Relaxed structures: Cu2In2S3Se

Biaxial strain was applied to Cu2In2S3Se in the (001) plane. Positive strain is tensile. Indices refer to the conventional cell of the ordered crystal (C2). On the tetragonal axes of the simpler crystal in which S and Se aren't told apart, (001) is of the type {101}. The atoms and the rest of the lattice relaxed, so that the only stress is the imposed one.

Cu2In2S3Se (C2), -0.5% biaxial strain in the (001) plane, relaxed in PBEsol (VASP):
{"group": "C2", "cell": {"a": 12.423, "b": 5.526, "c": 5.582, "beta": 116.28}, "sites": [["Cu", "4c", 0.1324, 0.1154, 0.398], ["In", "4c", 0.1262, 0.6345, 0.8716], ["S", "2b", 0, 0.9098, 0.5], ["S", "4c", 0.2499, 0.8772, 0.2791], ["Se", "2a", 0, 0.336, 0]]}

Cu2In2S3Se (C2), -1% biaxial strain in the (001) plane, relaxed in PBEsol (VASP):
{"group": "C2", "cell": {"a": 12.361, "b": 5.498, "c": 5.613, "beta": 116.25}, "sites": [["Cu", "4c", 0.1326, 0.1162, 0.3981], ["In", "4c", 0.126, 0.635, 0.8714], ["S", "2b", 0, 0.9096, 0.5], ["S", "4c", 0.2498, 0.8767, 0.2785], ["Se", "2a", 0, 0.3346, 0]]}

Cu2In2S3Se (C2), -1.5% biaxial strain in the (001) plane, relaxed in PBEsol (VASP):
{"group": "C2", "cell": {"a": 12.299, "b": 5.47, "c": 5.643, "beta": 116.22}, "sites": [["Cu", "4c", 0.1328, 0.117, 0.3982], ["In", "4c", 0.1258, 0.6354, 0.8712], ["S", "2b", 0, 0.9094, 0.5], ["S", "4c", 0.2496, 0.8762, 0.2779], ["Se", "2a", 0, 0.3333, 0]]}

Cu2In2S3Se (C2), -1.5% biaxial strain in the (001) plane, other dimensions held, relaxed in PBEsol (VASP):
{"group": "C2", "cell": {"a": 12.298, "b": 5.47, "c": 5.534, "beta": 115.95}, "sites": [["Cu", "4c", 0.1325, 0.1165, 0.3981], ["In", "4c", 0.126, 0.6351, 0.8715], ["S", "2b", 0, 0.9099, 0.5], ["S", "4c", 0.2498, 0.8766, 0.2794], ["Se", "2a", 0, 0.3337, 0]]}
